Relaxed structures: GeTe

Shear strain was applied to GeTe between [0001] and [1-100]. The strain is the decrease of the right angle between them, in hundredths of a radian. Only the atoms relaxed in the strained cells.

GeTe (R3m), relaxed in HISS+SOC (our DFT code):
{"group": "R3m", "cell": {"a": 4.161, "c": 11.154}, "sites": [["Ge", "3a", 0, 0, 0.9988], ["Te", "3a", 0, 0, 0.5378]]}

GeTe (R3m), relaxed in optB88-vdW (CP2K):
{"group": "R3m", "cell": {"a": 4.278, "c": 11.314}, "sites": [["Ge", "3a", 0, 0, 0.9996], ["Te", "3a", 0, 0, 0.4638]]}

GeTe (R3m), +0.75% shear strain between [0001] and [1-100], relaxed in HSE06 (our DFT code):
{"group": "Cm", "cell": {"a": 7.239, "b": 4.179, "c": 4.357, "beta": 123.19}, "sites": [["Ge", "2a", 0.0001, 0, 0.9964], ["Te", "2a", 0.4633, 0, 0.3938]]}

GeTe (R3m), +0.75% shear strain between [0001] and [1-100], relaxed in PBEsol (our DFT code):
{"group": "Cm", "cell": {"a": 7.209, "b": 4.162, "c": 4.224, "beta": 124.24}, "sites": [["Ge", "2a", 0.495, 0.5, 0.9807], ["Te", "2a", 0.4684, 0, 0.4095]]}

GeTe (R3m), +0.75% shear strain between [0001] and [1-100], relaxed in r2SCAN (our DFT code):
{"group": "Cm", "cell": {"a": 7.252, "b": 4.187, "c": 4.393, "beta": 122.96}, "sites": [["Ge", "2a", 0.001, 0, 0.9996], ["Te", "2a", 0.4624, 0, 0.3906]]}

GeTe (R3m), +0.75% shear strain between [0001] and [1-100], relaxed in AM05 (VASP):
{"group": "Cm", "cell": {"a": 7.22, "b": 4.169, "c": 4.236, "beta": 124.19}, "sites": [["Ge", "2a", 0.4952, 0.5, 0.9816], ["Te", "2a", 0.4682, 0, 0.4086]]}

GeTe (R3m), +0.75% shear strain between [0001] and [1-100], relaxed in SCAN (VASP):
{"group": "Cm", "cell": {"a": 7.235, "b": 4.177, "c": 4.248, "beta": 124.16}, "sites": [["Ge", "2a", 0.4945, 0.5, 0.9817], ["Te", "2a", 0.4689, 0, 0.4085]]}

GeTe (R3m), +0.75% shear strain between [0001] and [1-100], relaxed in HISS+SOC (our DFT code):
{"group": "Cm", "cell": {"a": 7.206, "b": 4.161, "c": 4.411, "beta": 122.56}, "sites": [["Ge", "2a", 0.002, 0, 0.0035], ["Te", "2a", 0.4614, 0, 0.3867]]}

GeTe (R3m), +0.75% shear strain between [0001] and [1-100], relaxed in optB88-vdW (CP2K):
{"group": "Cm", "cell": {"a": 7.409, "b": 4.278, "c": 4.492, "beta": 122.92}, "sites": [["Ge", "2a", 0.0008, 0, 0.9989], ["Te", "2a", 0.4626, 0, 0.3913]]}

GeTe (R3m), +1.5% shear strain between [0001] and [1-100], relaxed in HSE06 (our DFT code):
{"group": "Cm", "cell": {"a": 7.239, "b": 4.179, "c": 4.342, "beta": 122.89}, "sites": [["Ge", "2a", 0.0007, 0, 0.9964], ["Te", "2a", 0.4627, 0, 0.3938]]}

GeTe (R3m), +1.5% shear strain between [0001] and [1-100], relaxed in PBEsol (our DFT code):
{"group": "Cm", "cell": {"a": 7.209, "b": 4.162, "c": 4.209, "beta": 123.95}, "sites": [["Ge", "2a", 0.4963, 0.5, 0.9807], ["Te", "2a", 0.4671, 0, 0.4095]]}

GeTe (R3m), +1.5% shear strain between [0001] and [1-100], relaxed in r2SCAN (our DFT code):
{"group": "Cm", "cell": {"a": 7.253, "b": 4.187, "c": 4.378, "beta": 122.65}, "sites": [["Ge", "2a", 0.0021, 0, 0.9998], ["Te", "2a", 0.4613, 0, 0.3904]]}

GeTe (R3m), +1.5% shear strain between [0001] and [1-100], relaxed in AM05 (VASP):
{"group": "Cm", "cell": {"a": 7.221, "b": 4.169, "c": 4.222, "beta": 123.9}, "sites": [["Ge", "2a", 0.4966, 0.5, 0.9815], ["Te", "2a", 0.4668, 0, 0.4087]]}

GeTe (R3m), +1.5% shear strain between [0001] and [1-100], relaxed in SCAN (VASP):
{"group": "Cm", "cell": {"a": 7.235, "b": 4.177, "c": 4.234, "beta": 123.86}, "sites": [["Ge", "2a", 0.4956, 0.5, 0.9819], ["Te", "2a", 0.4678, 0, 0.4083]]}

GeTe (R3m), +1.5% shear strain between [0001] and [1-100], relaxed in HISS+SOC (our DFT code):
{"group": "Cm", "cell": {"a": 7.207, "b": 4.161, "c": 4.396, "beta": 122.26}, "sites": [["Ge", "2a", 0.0029, 0, 0.0034], ["Te", "2a", 0.4605, 0, 0.3868]]}

GeTe (R3m), +1.5% shear strain between [0001] and [1-100], relaxed in optB88-vdW (CP2K):
{"group": "Cm", "cell": {"a": 7.409, "b": 4.278, "c": 4.477, "beta": 122.62}, "sites": [["Ge", "2a", 0.0016, 0, 0.9988], ["Te", "2a", 0.4617, 0, 0.3914]]}

GeTe (R3m), +2.25% shear strain between [0001] and [1-100], relaxed in HSE06 (our DFT code):
{"group": "Cm", "cell": {"a": 7.239, "b": 4.179, "c": 4.327, "beta": 122.59}, "sites": [["Ge", "2a", 0.0019, 0, 0.9964], ["Te", "2a", 0.4615, 0, 0.3938]]}

GeTe (R3m), +2.25% shear strain between [0001] and [1-100], relaxed in PBEsol (our DFT code):
{"group": "Cm", "cell": {"a": 7.209, "b": 4.162, "c": 4.194, "beta": 123.66}, "sites": [["Ge", "2a", 0.4976, 0.5, 0.9806], ["Te", "2a", 0.4658, 0, 0.4096]]}

GeTe (R3m), +2.25% shear strain between [0001] and [1-100], relaxed in r2SCAN (our DFT code):
{"group": "Cm", "cell": {"a": 7.253, "b": 4.187, "c": 4.363, "beta": 122.35}, "sites": [["Ge", "2a", 0.0028, 0, 0.9995], ["Te", "2a", 0.4606, 0, 0.3907]]}

GeTe (R3m), +2.25% shear strain between [0001] and [1-100], relaxed in AM05 (VASP):
{"group": "Cm", "cell": {"a": 7.221, "b": 4.169, "c": 4.207, "beta": 123.6}, "sites": [["Ge", "2a", 0.4978, 0.5, 0.9814], ["Te", "2a", 0.4656, 0, 0.4088]]}

GeTe (R3m), +2.25% shear strain between [0001] and [1-100], relaxed in SCAN (VASP):
{"group": "Cm", "cell": {"a": 7.236, "b": 4.177, "c": 4.219, "beta": 123.57}, "sites": [["Ge", "2a", 0.4973, 0.5, 0.9819], ["Te", "2a", 0.4661, 0, 0.4083]]}

GeTe (R3m), +2.25% shear strain between [0001] and [1-100], relaxed in HISS+SOC (our DFT code):
{"group": "Cm", "cell": {"a": 7.207, "b": 4.161, "c": 4.381, "beta": 121.95}, "sites": [["Ge", "2a", 0.0036, 0, 0.0032], ["Te", "2a", 0.4598, 0, 0.387]]}

GeTe (R3m), +2.25% shear strain between [0001] and [1-100], relaxed in optB88-vdW (CP2K):
{"group": "Cm", "cell": {"a": 7.41, "b": 4.278, "c": 4.461, "beta": 122.32}, "sites": [["Ge", "2a", 0.0027, 0, 0.9988], ["Te", "2a", 0.4607, 0, 0.3914]]}
